Relaxed structures: Mn2IrCoGe2

Films of Mn2IrCoGe2 with (11-20) faces were cut to different thicknesses. Each has the bulk's composition, and bare surfaces. The in-plane lattice was held at the bulk's, and all atoms relaxed.

The (11-20) surface of Mn2IrCoGe2 (P-6m2), 4.1 Å film, spin-polarized, relaxed in PBEsol:
12
Lattice="5.17 0 0 0 7.1849 0 0 0 15.0741" pbc="T T F"
Ge 0 3.814 6.316
Ge 2.585 1.007 6.366
Ir 0 1.182 6.399
Co 2.585 3.508 6.489
Mn 1.299 6.022 6.811
Mn 3.871 6.022 6.811
Mn 1.299 2.43 8.263
Mn 3.871 2.43 8.263
Co 2.585 7.101 8.585
Ge 2.585 4.599 8.708
Ir 0 4.774 8.675
Ge 0 0.222 8.758

The (11-20) surface of Mn2IrCoGe2 (P-6m2), 6.2 Å film, spin-polarized, relaxed in PBEsol:
18
Lattice="5.17 0 0 0 7.1849 0 0 0 17.1482" pbc="T T F"
Ge 0 3.797 6.209
Ge 2.585 1.056 6.406
Ir 0 1.316 6.521
Co 2.585 3.461 6.634
Mn 1.307 6.01 6.609
Mn 3.863 6.01 6.609
Ge 0 0 8.574
Mn 1.328 2.378 8.574
Mn 3.842 2.378 8.574
Ir 0 4.68 8.574
Ge 2.585 4.768 8.574
Co 2.585 7.16 8.574
Co 2.585 3.461 10.515
Mn 1.307 6.01 10.539
Mn 3.863 6.01 10.539
Ir 0 1.316 10.627
Ge 2.585 1.056 10.742
Ge 0 3.797 10.939

The (11-20) surface of Mn2IrCoGe2 (P-6m2), 8.3 Å film, spin-polarized, relaxed in PBEsol:
24
Lattice="5.17 0 0 0 7.1849 0 0 0 19.2223" pbc="T T F"
Ge 0 3.851 6.248
Ge 2.585 0.999 6.419
Ir 0 1.39 6.432
Co 2.585 3.402 6.572
Mn 1.309 5.995 6.632
Mn 3.861 5.995 6.632
Ge 0 7.176 8.429
Mn 1.328 2.386 8.504
Mn 3.842 2.386 8.504
Ge 2.585 4.797 8.503
Co 2.585 0.019 8.716
Ir 0 4.714 8.697
Ir 0 1.121 10.525
Co 2.585 3.612 10.506
Ge 2.585 1.205 10.72
Mn 1.328 5.979 10.718
Mn 3.842 5.979 10.718
Ge 0 3.583 10.793
Mn 1.309 2.403 12.59
Mn 3.861 2.403 12.59
Co 2.585 6.994 12.65
Ge 2.585 4.591 12.803
Ir 0 4.982 12.79
Ge 0 0.258 12.975
